Relaxed structures: Hf3ZrNb2N6

One point defect at a time was put into Hf3ZrNb2N6: Hf-on-Zr antisite; Hf vacancy (site 1 of 2). The perfect cell has 48 atoms. Its lattice was held, and the atoms relaxed.

A neutral Hf-on-Zr antisite in Hf3ZrNb2N6 (P-6m2), 48-atom cell, relaxed in r2SCAN:
{"group": "P-6m2", "cell": {"a": 6.165, "c": 16.523}, "sites": [["Hf", "1b", 0, 0, 0.5], ["Hf", "1c", "1/3", "2/3", 0], ["Hf", "2g", 0, 0, 0.1649], ["Hf", "3j", 0.3334, 0.1667, 0], ["Hf", "6n", 0.0001, 0.5001, 0.1649], ["N", "2i", "2/3", "1/3", 0.0825], ["N", "2i", "2/3", "1/3", 0.2508], ["N", "2i", "2/3", "1/3", 0.4122], ["N", "6n", 0.1649, 0.3298, 0.4129], ["N", "6n", 0.1666, 0.3332, 0.0825], ["N", "6n", 0.1669, 0.3338, 0.2509], ["Nb", "2h", "1/3", "2/3", 0.3329], ["Nb", "6n", 0.3334, 0.1667, 0.3324], ["Zr", "3k", 0.5002, 0.0005, 0.5]]}

A neutral Hf-on-Zr antisite in Hf3ZrNb2N6 (P-6m2), 48-atom cell, relaxed in PBEsol:
{"group": "P-6m2", "cell": {"a": 6.137, "c": 16.369}, "sites": [["Hf", "1b", 0, 0, 0.5], ["Hf", "1c", "1/3", "2/3", 0], ["Hf", "2g", 0, 0, 0.1654], ["Hf", "3j", "1/3", "1/6", 0], ["Hf", "6n", 0.0001, 0.5, 0.1654], ["N", "2i", "2/3", "1/3", 0.0828], ["N", "2i", "2/3", "1/3", 0.2515], ["N", "2i", "2/3", "1/3", 0.4125], ["N", "6n", 0.1651, 0.3303, 0.4131], ["N", "6n", 0.1666, 0.3333, 0.0828], ["N", "6n", 0.1669, 0.3338, 0.2517], ["Nb", "2h", "1/3", "2/3", 0.3333], ["Nb", "6n", 0.3334, 0.1667, 0.3328], ["Zr", "3k", 0.5002, 0.0004, 0.5]]}

A neutral Hf-on-Zr antisite in Hf3ZrNb2N6 (P-6m2), 48-atom cell, relaxed in r2SCAN+SOC:
{"group": "P-6m2", "cell": {"a": 6.168, "c": 16.509}, "sites": [["Hf", "1b", 0, 0, 0.5], ["Hf", "1c", "1/3", "2/3", 0], ["Hf", "2g", 0, 0, 0.1649], ["Hf", "3j", 0.3334, 0.1667, 0], ["Hf", "6n", 0.0001, 0.5001, 0.1648], ["N", "2i", "2/3", "1/3", 0.0824], ["N", "2i", "2/3", "1/3", 0.2506], ["N", "2i", "2/3", "1/3", 0.4122], ["N", "6n", 0.1649, 0.3297, 0.4129], ["N", "6n", 0.1666, 0.3332, 0.0825], ["N", "6n", 0.1669, 0.3338, 0.2508], ["Nb", "2h", "1/3", "2/3", 0.3329], ["Nb", "6n", 0.3334, 0.1667, 0.3323], ["Zr", "3k", 0.5002, 0.0005, 0.5]]}

A neutral Hf vacancy (site 1 of 2) in Hf3ZrNb2N6 (P-6m2), 48-atom cell, relaxed in r2SCAN:
{"group": "P3m1", "cell": {"a": 6.165, "c": 16.523}, "sites": [["Hf", "1a", 0, 0, 0.8365], ["Hf", "1b", "1/3", "2/3", 0.9969], ["Hf", "3d", 0.0121, 0.506, 0.1663], ["Hf", "3d", 0.3283, 0.1641, 0.0023], ["Hf", "3d", 0.5009, 0.0017, 0.837], ["N", "1c", "2/3", "1/3", 0.0856], ["N", "1c", "2/3", "1/3", 0.2483], ["N", "1c", "2/3", "1/3", 0.4113], ["N", "1c", "2/3", "1/3", 0.5871], ["N", "1c", "2/3", "1/3", 0.75], ["N", "1c", "2/3", "1/3", 0.9187], ["N", "3d", 0.1647, 0.3293, 0.4119], ["N", "3d", 0.1662, 0.3324, 0.9167], ["N", "3d", 0.1667, 0.3335, 0.5873], ["N", "3d", 0.1669, 0.3338, 0.7495], ["N", "3d", 0.1731, 0.3462, 0.0808], ["N", "3d", 0.1738, 0.3477, 0.2523], ["Nb", "1b", "1/3", "2/3", 0.3351], ["Nb", "1b", "1/3", "2/3", 0.6678], ["Nb", "3d", 0.3301, 0.1651, 0.3292], ["Nb", "3d", 0.3331, 0.1665, 0.6675], ["Zr", "1a", 0, 0, 0.4986], ["Zr", "3d", 0.5003, 0.0007, 0.4988]]}

A neutral Hf vacancy (site 1 of 2) in Hf3ZrNb2N6 (P-6m2), 48-atom cell, relaxed in PBEsol:
{"group": "P3m1", "cell": {"a": 6.137, "c": 16.369}, "sites": [["Hf", "1a", 0, 0, 0.8361], ["Hf", "1b", "1/3", "2/3", 0.997], ["Hf", "3d", 0.0107, 0.5053, 0.1664], ["Hf", "3d", 0.3289, 0.1645, 0.0026], ["Hf", "3d", 0.5008, 0.0015, 0.8364], ["N", "1c", "2/3", "1/3", 0.0857], ["N", "1c", "2/3", "1/3", 0.2494], ["N", "1c", "2/3", "1/3", 0.4113], ["N", "1c", "2/3", "1/3", 0.587], ["N", "1c", "2/3", "1/3", 0.7491], ["N", "1c", "2/3", "1/3", 0.9184], ["N", "3d", 0.1647, 0.3294, 0.4122], ["N", "3d", 0.166, 0.332, 0.9165], ["N", "3d", 0.1667, 0.3335, 0.5871], ["N", "3d", 0.1669, 0.3338, 0.7486], ["N", "3d", 0.1725, 0.345, 0.0814], ["N", "3d", 0.1731, 0.3462, 0.2531], ["Nb", "1b", "1/3", "2/3", 0.3355], ["Nb", "1b", "1/3", "2/3", 0.6673], ["Nb", "3d", 0.3304, 0.1652, 0.3296], ["Nb", "3d", 0.3331, 0.1666, 0.6671], ["Zr", "1a", 0, 0, 0.4987], ["Zr", "3d", 0.5003, 0.0007, 0.4989]]}

A neutral Hf vacancy (site 1 of 2) in Hf3ZrNb2N6 (P-6m2), 48-atom cell, relaxed in r2SCAN+SOC:
{"group": "P3m1", "cell": {"a": 6.168, "c": 16.509}, "sites": [["Hf", "1a", 0, 0, 0.8366], ["Hf", "1b", "1/3", "2/3", 0.9969], ["Hf", "3d", 0.0121, 0.506, 0.1662], ["Hf", "3d", 0.3283, 0.1641, 0.0023], ["Hf", "3d", 0.5009, 0.0017, 0.837], ["N", "1c", "2/3", "1/3", 0.0856], ["N", "1c", "2/3", "1/3", 0.2482], ["N", "1c", "2/3", "1/3", 0.4113], ["N", "1c", "2/3", "1/3", 0.5871], ["N", "1c", "2/3", "1/3", 0.7501], ["N", "1c", "2/3", "1/3", 0.9187], ["N", "3d", 0.1647, 0.3293, 0.4119], ["N", "3d", 0.1662, 0.3323, 0.9167], ["N", "3d", 0.1667, 0.3335, 0.5873], ["N", "3d", 0.1669, 0.3338, 0.7496], ["N", "3d", 0.1732, 0.3463, 0.0808], ["N", "3d", 0.1739, 0.3478, 0.2522], ["Nb", "1b", "1/3", "2/3", 0.3351], ["Nb", "1b", "1/3", "2/3", 0.6678], ["Nb", "3d", 0.3301, 0.1651, 0.3291], ["Nb", "3d", 0.333, 0.1665, 0.6675], ["Zr", "1a", 0, 0, 0.4986], ["Zr", "3d", 0.5003, 0.0007, 0.4988]]}
